Hexagonal SrMgGe4 from first principles

This crystal was modelled from SrMgGa4 (P-6m2) by replacing Ga by Ge.

How was it computed?
The geometry is from r2SCAN (VASP, 500 eV cutoff) under symmetry constraints. Values from PBEsol (VASP) and the machine-learned potential PET-OMat-S follow a separate relaxation.

Computing times, on virtual CPUs of a shared Intel Xeon server
Method | k-points | One run
r2SCAN (VASP) | 10×10×5 | not given
PBEsol (VASP) | 10×10×5 | not given
rSCAN (GPAW) | 10×10×5 | 2.9 min on 2 CPUs
HSE06 (VASP) | 10×10×6 | not given
PET-OMat-S | n/a | under 1 s on 1 CPU
One run is the wall time to compute the 6-atom cell from scratch, at fixed geometry with those k-points, plus any analysis of its bands, orbitals and charges, which differs between methods. HSE06 (VASP) takes its exact exchange from every second k-point along each axis.

r2SCAN: This metal's shear constants change too much with the k-mesh or smearing to give. The density of states is a broadened average over interpolated bands, and can be 20% or more from the value at the Fermi level itself.

Where are the atoms?
The crystal is hexagonal (P6/mmm). Its primitive cell in extended XYZ format, in Å:
6
Lattice="4.7447 0 0 -2.3724 4.1091 0 0 0 6.7832" pbc="T T T"
Mg 0 0 3.392
Ge 0 2.739 2.084
Ge 0 2.739 4.7
Ge 2.372 1.37 2.084
Ge 2.372 1.37 4.7
Sr 0 0 0

What does the calculation predict?
Property | Method and value
Formation energy (eV/atom) | r2SCAN gives −0.177, PBEsol gives −0.252, PET-OMat-S gives −0.224
Volume per atom (Å³) | r2SCAN gives 22.04, PBEsol gives 21.50, PET-OMat-S gives 22.08
Bulk modulus (GPa) | r2SCAN gives 49, PBEsol gives 49, PET-OMat-S gives 44
Density of states at E_F (states/eV per atom) | r2SCAN gives 0.35, PBEsol gives 0.39

It has no band gap in r2SCAN, and the states at the Fermi level are mainly Ge p and Ge s. It has none in HSE06 either. With 13×13×7 k-points in place of 10×10×5, r2SCAN gives a density of states at E_F of 0.39 states/eV per atom. MS1 in the program VASP has no result, as its relaxation didn't settle in 14 steps. MS-PBEl in the program VASP has no result, as its relaxation didn't settle in 14 steps.

What is known of its stability?
At 0 K, PBEsol finds it unstable, with imaginary vibration at the zone centre (down to 44i cm⁻¹).